Orthorhombic In6P5As from first principles

The starting structure is that of InP (F-43m), with 1/6 of the P replaced by As in one ordered arrangement.

PBEsol: plane-wave DFT (GPAW), gave the structure
PET-OMat-S: machine-learned potential, relaxed for itself

Computing times, on virtual CPUs of a shared server
Method | k-points | One run
PBEsol (GPAW) | 4×4×4 | 3.1 min on 4 CPUs
r2SCAN (VASP) | 4×4×4 | not given
HSEsol (VASP) | 2×2×2 | not given
PET-OMat-S | n/a | under 1 s on 1 CPU
One run is the wall time to compute the 12-atom cell from scratch, at fixed geometry with those k-points, plus any analysis of its bands, orbitals and charges, which differs between methods.

The formation energy's elemental references include orthorhombic P.

Method | Formation energy (eV/atom) | Bulk modulus (GPa) | Shear modulus (GPa)
PBEsol | −0.218 | 66 | 32
PET-OMat-S | −0.229 | 56 | 30

At 0 K, PBEsol finds no imaginary vibration at the zone centre.

The crystal is orthorhombic (C222). Its primitive cell in extended XYZ format, in Å:
12
Lattice="2.9521 -8.8503 0 2.9521 8.8503 0 0 0 5.9044" pbc="T T T"
P 2.952 -5.893 2.952
P 2.952 2.976 0
P 2.952 -2.976 0
P 0 0 0
P 2.952 5.893 2.952
As 2.952 0 2.952
In 4.454 -1.508 4.46
In 1.451 -1.508 1.444
In 1.476 -4.425 4.412
In 4.454 1.508 1.444
In 1.476 4.425 1.492
In 1.451 1.508 4.46